Trigonal Mg5Hg3S4Se4 from first principles

Mg5Hg3S4Se4 was modelled from Cd5Hg3S4Se4 (R3m; itself made from CdS by substitution) by replacing Cd by Mg.

Method
Structure relaxed by PBE in the program Quantum ESPRESSO. Relaxed separately: the machine-learned potential PET-OMat-S.

Computing times, on virtual CPUs of a shared server
Method | k-points | One run
PBE (Quantum ESPRESSO) | 6×6×6 | 5.2 min on 16 CPUs
PET-OMat-S | n/a | under 1 s on 1 CPU
One run is the wall time to compute the 16-atom cell from scratch, at fixed geometry with those k-points, plus any analysis of its bands, orbitals and charges, which differs between methods.

Spin-orbit coupling is left out of the properties listed below, though the crystal holds Hg. The formation energy's elemental references include the S8 molecule.

Structure
data_Mg5Hg3S4Se4
_symmetry_space_group_name_H-M 'R3m'
_symmetry_Int_Tables_number 160
_cell_length_a 4.207
_cell_length_b 4.207
_cell_length_c 82.586
_cell_angle_alpha 90
_cell_angle_beta 90
_cell_angle_gamma 120
loop_
_atom_site_label
_atom_site_fract_x
_atom_site_fract_y
_atom_site_fract_z
S1 0 0 0.2184
S2 0 0 0.4636
S3 0 0 0.0922
S4 0 0 0.7203
Se1 0 0 0.9714
Se2 0 0 0.596
Se3 0 0 0.8416
Se4 0 0 0.3469
Mg1 0 0 0.0029
Mg2 0 0 0.6275
Mg3 0 0 0.1221
Mg4 0 0 0.7502
Mg5 0 0 0.3783
Hg1 0 0 0.2495
Hg2 0 0 0.8742
Hg3 0 0 0.4949

Stability
At 0 K, PET-OMat-S finds no imaginary vibration in a supercell of 64 atoms.

Properties
Band gap (eV): PBE gives 0.04
Formation energy (eV/atom): PBE gives −0.884, PET-OMat-S gives −0.881
Volume per atom (Å³): PBE gives 26.37, PET-OMat-S gives 26.40
Bulk modulus (GPa): PET-OMat-S gives 47

The PBE gap is so narrow that the bands may be crossed or inverted. Local-orbital revPBE+D3(BJ) in the program CP2K has no result, as it failed a test of convergence.